Monoclinic Pr2MnRhO6 from first principles

The starting structure is Materials Project mp-1219893.

VASP relaxed the atoms and the lattice in PBE+U, with PBE PAW potentials (O, Mn_pv, Rh_pv, Pr_3), a 520 eV cutoff, Gaussian smearing of 0.05 eV, U = 3.9 eV on Mn d and 5×4×3 k-points along the computed cell's own vectors. r2SCAN was run once at that geometry, with no U, from the same starting spins. The spins are collinear and spin–orbit coupling is left out, so no moment has an orbital part. An atom's moment is the part within a sphere round it, so the atoms' moments needn't add up to the cell's. In a test, such moments on V to Ni lay typically 0.2 to 0.4 μB from measured ordered moments. In a test, a search of spin orders like the one below ended with antiparallel spins for three in four known antiferromagnets, and with parallel ones for seven in eight ferromagnets.

Computing times, on virtual CPUs of a shared Intel Xeon server
Method | k-points | Work | Runs | Total CPU time
PBE+U (VASP) | 5×4×3 | 1 cell of 20 atoms, relaxed | 4 | 87 min
r2SCAN (VASP) | 5×4×3 | 1 cell of 20 atoms, fixed geometry | 1 | 58 min
A total includes any relaxation, mostly from another method's geometry, and further runs for band edges, spin states, other properties or references, whose cells and meshes can differ.

The 4f electrons of Pr are frozen in the core, as in Pr³⁺, so no computed moment includes theirs. By Hund's rules the free ion has 3.2 μB, from spin and orbit together, and a crystal's field can lower that. The PBE+U formation energy is against the pure elements, each relaxed by the same method but with no U on Mn. It includes the fitted corrections of Wang et al. (2021) that the Materials Project uses: −0.687 eV for each O and −1.668 eV for each Mn. In a test on known compounds, such values lay typically 0.05 eV per atom from measured enthalpies, and over 0.18 in one case of ten. It doesn't show whether the crystal is stable against other compounds.

Net spin moment of the 20-atom cell, without the 4f electrons of Pr: PBE+U gives 8.00 μB, r2SCAN gives 8.00 μB
Formation energy: PBE+U gives −2.713 eV/atom
Volume: PBE+U gives 12.55 Å³ per atom

In PBE+U the state given has parallel spins, and a gap at the computed k-points. Its spins started with sizes of 5 μB on Mn and 1 μB on Rh. The crystal was first relaxed from a start with parallel spins, and one other pattern of signs was then tried at that geometry. The first state is the one given. The other had antiparallel spins that cancel, and lay within 1 meV per atom of Mn of it, above or below. So small a difference leaves the true order open. The relaxation kept the symmetry of the atoms and their starting spins. Any distortions of under 0.02 Å were then averaged out.

The crystal is monoclinic (P21/c). Its 20-atom cell in JSON:
{"lattice_angstrom": [[5.5615, 0.0, -0.0172], [0.0, 5.8736, 0.0], [-5.3712, 0.0, 7.698]], "species": ["O", "O", "O", "O", "O", "O", "O", "O", "O", "O", "O", "O", "Mn", "Mn", "Rh", "Rh", "Pr", "Pr", "Pr", "Pr"], "fractional": [[0.2459, 0.8006, 0.0487], [0.7541, 0.3006, 0.4513], [0.3548, 0.202, 0.5477], [0.6452, 0.702, 0.9523], [0.7541, 0.1994, 0.9513], [0.2459, 0.6994, 0.5487], [0.6452, 0.798, 0.4523], [0.3548, 0.298, 0.0477], [0.8534, 0.9703, 0.2552], [0.1466, 0.4703, 0.2448], [0.1466, 0.0297, 0.7448], [0.8534, 0.5297, 0.7552], [0.0, 0.5, 0.0], [0.0, 0.0, 0.5], [0.5, 0.5, 0.5], [0.5, 0.0, 0.0], [0.7312, 0.5671, 0.2496], [0.2688, 0.0671, 0.2504], [0.2688, 0.4329, 0.7504], [0.7312, 0.9329, 0.7496]]}

Spin moments in μB, without the 4f electrons of Pr, in the same order of atoms:
PBE+U: 0.01 0.01 0.00 0.00 0.01 0.01 0.00 0.00 −0.05 −0.05 −0.05 −0.05 3.97 3.97 −0.02 −0.02 0.00 0.00 0.00 0.00
r2SCAN: 0.03 0.03 0.02 0.02 0.03 0.03 0.02 0.02 −0.02 −0.02 −0.02 −0.02 3.73 3.73 0.09 0.09 0.00 0.00 0.00 0.00